Relaxed structures: FeCo3Ni3

Films of FeCo3Ni3 with (11-20) faces were cut to different thicknesses. Each has the bulk's composition, and bare surfaces. The in-plane lattice was held at the bulk's, and all atoms relaxed.

FeCo3Ni3 (R3m), spin-polarized, relaxed in r2SCAN:
{"group": "R3m", "cell": {"a": 2.469, "c": 43.022}, "sites": [["Co", "3a", 0, 0, 0.286], ["Co", "3a", 0, 0, 0.7136], ["Co", "3a", 0, 0, 0.8584], ["Fe", "3a", 0, 0, 0.1421], ["Ni", "3a", 0, 0, 0.4277], ["Ni", "3a", 0, 0, 0.5722], ["Ni", "3a", 0, 0, 0.9999]]}

The (11-20) surface of FeCo3Ni3 (R3m), 3.7 Å film, spin-polarized, relaxed in PBEsol:
21
Lattice="14.218 0 0 -0.4216 4.2195 0 0 0 15.4483" pbc="T T F"
Fe 5.821 2.73 6.542
Ni 10.149 0.296 6.578
Co 1.922 0.914 6.611
Co 7.973 1.476 6.615
Ni 14.006 2.11 6.579
Co 11.862 3.311 6.604
Ni 3.637 3.943 6.576
Fe 6.017 0.593 7.724
Co 12.078 1.201 7.724
Ni 3.861 1.838 7.724
Ni 9.946 2.41 7.724
Co 1.72 3.019 7.724
Co 7.829 3.572 7.724
Ni 13.789 4.217 7.724
Co 1.922 0.914 8.837
Co 7.973 1.476 8.833
Co 11.862 3.311 8.844
Ni 10.149 0.296 8.871
Ni 14.006 2.11 8.87
Fe 5.821 2.73 8.906
Ni 3.637 3.943 8.872

The (11-20) surface of FeCo3Ni3 (R3m), 3.7 Å film, spin-polarized, relaxed in r2SCAN:
21
Lattice="14.4119 0.0076 0 -0.4251 4.2545 0 0 0 15.4483" pbc="T T F"
Fe 5.923 2.921 6.486
Ni 10.288 0.216 6.586
Co 1.936 0.979 6.631
Co 8.073 1.384 6.6
Ni 14.187 2.083 6.588
Co 12.044 3.278 6.599
Ni 3.679 4.088 6.583
Fe 6.066 0.725 7.724
Co 12.243 1.153 7.724
Ni 3.944 1.985 7.724
Ni 10.097 2.346 7.724
Co 1.744 3.09 7.724
Co 7.922 3.481 7.724
Ni 13.989 4.212 7.724
Co 1.936 0.979 8.818
Co 8.073 1.384 8.848
Co 12.044 3.278 8.849
Ni 10.288 0.216 8.862
Ni 14.187 2.083 8.86
Ni 3.679 4.088 8.865
Fe 5.923 2.921 8.962

The (11-20) surface of FeCo3Ni3 (R3m), 4.9 Å film, spin-polarized, relaxed in PBEsol:
28
Lattice="14.218 0 0 -0.4216 4.2195 0 0 0 16.6724" pbc="T T F"
Fe 5.839 2.754 6.476
Ni 10.137 0.252 6.601
Co 1.932 0.954 6.649
Co 7.983 1.42 6.65
Ni -0.211 2.121 6.606
Ni 3.646 3.974 6.598
Co 11.86 3.296 6.652
Ni 3.891 1.875 7.644
Ni 0.001 0.01 7.66
Fe 6.005 0.632 7.671
Co 12.069 1.185 7.675
Ni 9.924 2.368 7.66
Co 1.728 3.055 7.683
Co 7.764 3.531 7.653
Ni 10.135 0.258 9.012
Co 1.939 0.945 8.99
Co 7.975 1.421 9.02
Ni -0.209 2.12 9.013
Fe 5.794 2.742 9.002
Co 11.859 3.295 8.998
Ni 3.681 3.984 9.028
Co 12.071 1.187 10.02
Co 1.721 3.063 10.024
Co 7.772 3.53 10.023
Ni -0.001 0.011 10.066
Ni 3.856 1.864 10.075
Ni 9.926 2.362 10.072
Fe 6.05 0.644 10.196

The (11-20) surface of FeCo3Ni3 (R3m), 4.9 Å film, spin-polarized, relaxed in r2SCAN:
28
Lattice="14.4119 0.0076 0 -0.4251 4.2545 0 0 0 16.6724" pbc="T T F"
Fe 5.926 2.92 6.356
Ni 10.257 0.144 6.631
Co 8.071 1.299 6.581
Ni -0.211 2.14 6.632
Ni 3.704 4.123 6.607
Co 1.975 1.023 6.664
Co 12.027 3.281 6.662
Ni 0.005 0.018 7.64
Fe 6.085 0.784 7.647
Ni 3.966 2.017 7.6
Ni 10.056 2.278 7.632
Co 7.857 3.385 7.64
Co 12.228 1.146 7.659
Co 1.764 3.142 7.667
Ni 10.268 0.151 9.04
Co 1.976 1.015 9.005
Co 8.07 1.258 9.032
Ni -0.208 2.145 9.033
Fe 5.872 2.911 9.026
Co 12.015 3.273 9.013
Ni 3.753 4.144 9.072
Ni 0.001 0.013 10.041
Co 12.24 1.154 10.011
Ni 10.045 2.271 10.041
Co 1.762 3.15 10.009
Ni 3.917 1.995 10.065
Co 7.859 3.427 10.092
Fe 6.138 0.793 10.316

The (11-20) surface of FeCo3Ni3 (R3m), 6.1 Å film, spin-polarized, relaxed in PBEsol:
35
Lattice="14.218 0 0 -0.4216 4.2195 0 0 0 17.8965" pbc="T T F"
Fe 5.845 2.76 6.477
Ni 10.147 0.274 6.594
Co 1.927 0.931 6.637
Co 7.979 1.444 6.623
Ni 14.004 2.11 6.598
Co 11.858 3.301 6.632
Ni 3.636 3.955 6.588
Fe 6.012 0.625 7.65
Co 12.072 1.194 7.697
Ni 3.885 1.858 7.672
Ni 9.927 2.387 7.668
Co 1.715 3.036 7.696
Co 7.796 3.546 7.668
Ni 13.792 4.219 7.668
Ni 10.133 0.274 8.948
Co 1.94 0.928 8.948
Co 7.967 1.459 8.948
Ni -0.21 2.11 8.948
Fe 5.81 2.749 8.948
Co 11.858 3.304 8.948
Ni 3.655 3.959 8.948
Fe 6.012 0.625 10.247
Co 12.072 1.194 10.2
Ni 3.885 1.858 10.224
Ni 9.927 2.387 10.228
Co 1.715 3.036 10.201
Co 7.796 3.546 10.229
Ni 13.792 4.219 10.228
Ni 10.147 0.274 11.302
Co 1.927 0.931 11.26
Co 7.979 1.444 11.273
Ni 14.004 2.11 11.299
Co 11.858 3.301 11.265
Ni 3.636 3.955 11.309
Fe 5.845 2.76 11.42

The (11-20) surface of FeCo3Ni3 (R3m), 6.1 Å film, spin-polarized, relaxed in r2SCAN:
35
Lattice="14.4119 0.0076 0 -0.4251 4.2545 0 0 0 17.8965" pbc="T T F"
Fe 5.929 2.959 6.354
Co 8.085 1.281 6.538
Ni 10.286 0.12 6.616
Ni -0.214 2.135 6.621
Co 12.025 3.253 6.647
Ni 3.679 4.139 6.589
Co 1.958 1.03 6.651
Fe 6.083 0.798 7.605
Co 7.88 3.383 7.611
Ni 0.001 0.01 7.678
Co 12.239 1.122 7.698
Ni 3.962 2.043 7.657
Ni 10.061 2.247 7.684
Co 1.746 3.156 7.7
Ni 10.255 0.121 8.948
Co 1.973 1.034 8.948
Co 8.09 1.29 8.948
Ni -0.212 2.139 8.948
Fe 5.9 2.97 8.948
Co 12.017 3.257 8.948
Ni 3.704 4.151 8.948
Ni 0.001 0.01 10.218
Co 12.239 1.122 10.198
Ni 3.962 2.043 10.239
Ni 10.061 2.247 10.213
Co 1.746 3.156 10.197
Fe 6.083 0.798 10.291
Co 7.88 3.383 10.285
Co 1.958 1.03 11.246
Co 12.025 3.253 11.25
Ni 10.286 0.12 11.28
Ni -0.214 2.135 11.275
Ni 3.679 4.139 11.307
Co 8.085 1.281 11.359
Fe 5.929 2.959 11.543
